Tetragonal Sr4Sb2O from first principles

Sr4Sb2O was modelled from Sr4As2O (I4/mmm) by replacing As by Sb.

The geometry is from PBE (VASP, 520 eV cutoff) under symmetry constraints. Single-point runs followed with the hybrid HSE06@PBE (GPAW) and LAK (VASP). Values from the machine-learned potential SevenNet-0 follow a separate relaxation.

Computing times, on virtual CPUs of a shared server
Method | k-points | One run
PBE (VASP) | 5×5×5 | not given
LAK (VASP) | 5×5×5 | not given
HSE06@PBE (GPAW) | 3×3×3 | 6.6 min on 4 CPUs
SevenNet-0 | n/a | under 1 s on 1 CPU
One run is the wall time to compute the 7-atom cell from scratch, at fixed geometry with those k-points, plus any analysis of its bands, orbitals and charges, which differs between methods.

Tetragonal, I4/mmm (No. 139), with a = 5.007 Å, c = 17.393 Å
O 2b (0, 0, 1/2)
Sb 4e (0, 0, 0.1381)
Sr 4e (0, 0, 0.3313), 4c (0, 1/2, 0)

At 0 K, PBE finds it unstable, with imaginary vibration at the zone centre (down to 45i cm⁻¹).

Property | Method and value
Band gap (eV) | PBE gives 0.98, HSE06@PBE gives 1.69, LAK gives 1.42
Formation energy (eV/atom) | PBE gives −1.580, SevenNet-0 gives −1.587
Volume per atom (Å³) | PBE gives 31.15, SevenNet-0 gives 30.86
Bulk modulus (GPa) | PBE gives 41, SevenNet-0 gives 40
Harmonic-mean electron mass (m_e) | PBE gives 0.223, LAK gives 0.256
Harmonic-mean hole mass (m_e) | PBE gives 0.27, LAK gives 0.33
Shear modulus (GPa) | PBE gives 28, SevenNet-0 gives 16
Debye temperature from elasticity (K) | PBE gives 256, SevenNet-0 gives 195
Highest TO phonon at Γ (cm⁻¹) | PBE gives 284, SevenNet-0 gives 282

In PBE the gap is indirect; the valence edge is mainly Sb p; the conduction edge is mainly Sr d.